Computed properties of SiMoN2 (R-3m)

SiMoN2 was derived from TiMoN2 (R-3m; itself made from NbN by substitution) by replacing Ti by Si.

We optimised the atoms and lattice with plane-wave PBEsol in VASP, keeping the symmetry. For comparison we relaxed it with the machine-learned potential PET-OMAD-S.

Computing times, on virtual CPUs of a shared server
Method | k-points | One run
PBEsol (VASP) | 15×15×15 | 2 min on 1 CPU
PET-OMAD-S | n/a | under 1 s on 1 CPU
One run is the wall time to compute the 4-atom cell from scratch, at fixed geometry with those k-points, plus any analysis of its bands, orbitals and charges, which differs between methods.

A machine-learned potential finds that this structure, once disturbed, distorts and gains at least 61 meV per atom. The density of states is a broadened average over interpolated bands, and can be 20% or more from the value at the Fermi level itself. The Fermi velocity is from interpolated bands, which at times puts it 10 to 20% too low.

Property | PBEsol | PET-OMAD-S
Formation energy (eV/atom) | −0.498 | −0.481
Volume per atom (Å³) | 8.80 | 8.78
Bulk modulus (GPa) | n/a | 313
Density of states at E_F (states/eV per atom) | 0.32 | n/a
Mean Fermi velocity (10⁵ m/s) | 5.7 | n/a

It has no band gap in PBEsol, and the states at the Fermi level are mainly Mo d.

At 0 K, PET-OMAD-S finds no imaginary vibration in a supercell of 16 atoms.

The crystal is trigonal (R-3m). Its primitive cell in extended XYZ format, in Å:
4
Lattice="1.384 2.3972 0 -1.384 2.3972 0 0 -1.5981 5.3073" pbc="T T T"
N 0 0 4.274
N 0 3.196 1.033
Si 0 0 0
Mo 0 1.598 2.654